Relaxed structures: NaAsTe2

Hydrostatic pressure was applied to NaAsTe2. The atoms and the lattice relaxed at each pressure.

NaAsTe2 (P4/mbm), unstable to distortion according to a learned potential, relaxed in PBEsol (VASP):
{"group": "P4/mbm", "cell": {"a": 7.619, "c": 3.655}, "sites": [["As", "2d", 0, 0.5, 0], ["Na", "2a", 0, 0, 0], ["Te", "4h", 0.1953, 0.6953, 0.5]]}

NaAsTe2 (P4/mbm), at 1.5 GPa, relaxed in PBEsol (VASP):
{"group": "P4/mbm", "cell": {"a": 7.135, "c": 3.856}, "sites": [["As", "2d", 0, 0.5, 0], ["Na", "2a", 0, 0, 0], ["Te", "4h", 0.21, 0.71, 0.5]]}

NaAsTe2 (P4/mbm), at 3 GPa, relaxed in PBEsol (VASP):
{"group": "P4/mbm", "cell": {"a": 7.047, "c": 3.821}, "sites": [["As", "2d", 0, 0.5, 0], ["Na", "2a", 0, 0, 0], ["Te", "4h", 0.2145, 0.7145, 0.5]]}

NaAsTe2 (P4/mbm), at 4.5 GPa, relaxed in PBEsol (VASP):
{"group": "P4/mbm", "cell": {"a": 6.978, "c": 3.788}, "sites": [["As", "2d", 0, 0.5, 0], ["Na", "2a", 0, 0, 0], ["Te", "4h", 0.218, 0.718, 0.5]]}
